Computed properties of La4Au6CuAgAl8 (I-42m)

This crystal was derived from La2Au3AgAl4 (P-4m2) by replacing 50% of the Ag by Cu in an ordered pattern.

How was it computed?
Our DFT code relaxed the cell in r2SCAN, with our DFT code's soft PAW datasets, plane waves to 500 eV, Gaussian smearing of 0.1 eV. A copy was also relaxed with the hybrid HSE06 (our DFT code).

Computing times, on virtual CPUs of a shared Intel Xeon server
Method | k-points | One run
r2SCAN (our DFT code) | 5×5×5 | 2.4 min on 2 CPUs
r2SCAN+SOC (our DFT code) | 5×5×5 | 2.4 min on 6 CPUs
HSEsol (our DFT code) | 5×5×5 | 1.8 min on 16 CPUs
HSE06 (our DFT code) | 5×5×5 | 2 min on 16 CPUs
One run is the wall time to compute the 20-atom cell from scratch, at fixed geometry with those k-points, plus any analysis of its bands, orbitals and charges, which differs between methods.

HSE06 tends to make a metal's bands too wide and its moments too large, so a GGA is often nearer to measurement. The density of states is a broadened average over interpolated bands, and can be 20% or more from the value at the Fermi level itself.

Where are the atoms?
The crystal is tetragonal (I-42m). Its primitive cell in POSCAR format:
La4Au6CuAgAl8
1.0
-4.4381 4.4381 0
-4.4381 -4.4381 0
4.4381 0 10.4497
Al Cu Ag La Au
8 1 1 4 6
Direct
0.25 0.75 0.5
0.75 0.25 0.5
0.2495 0.2495 0.499
0.7505 0.7505 0.501
0.7007 0.1732 0.8739
0.1732 0.7007 0.8739
0.8268 0.8268 0.1261
0.2993 0.2993 0.1261
0 0 0
0.5 0.5 0
0.3748 0.8732 0.248
0.8732 0.3748 0.248
0.1268 0.1268 0.752
0.6252 0.6252 0.752
0 0.5 0
0.5 0 0
0.5642 0.0659 0.63
0.0659 0.5642 0.63
0.9341 0.9341 0.37
0.4358 0.4358 0.37

What does the calculation predict?
Method | Formation energy (eV/atom) | Volume per atom (Å³) | Density of states within 0.4 eV of E_F (states/eV per atom)
r2SCAN | −0.748 | 20.58 | 0.49
HSE06 | −0.741 | 20.64 | 0.42

It has no band gap in r2SCAN, and the states at the Fermi level are mainly La d and Al p. It has none in HSEsol or HSE06 either. GAM in the program VASP disagrees on the formation energy, giving −0.197 eV/atom.

What is known of its stability?
At 0 K, PBEsol in our DFT code finds no imaginary vibration at the zone centre, though the machine-learned potential SevenNet-0 finds a vibration that is very soft or unstable. Its r2SCAN energy of mixing from La2Au3AgAl4 and La2Au3CuAl4 in the P-4m2 structure is −3 meV/atom.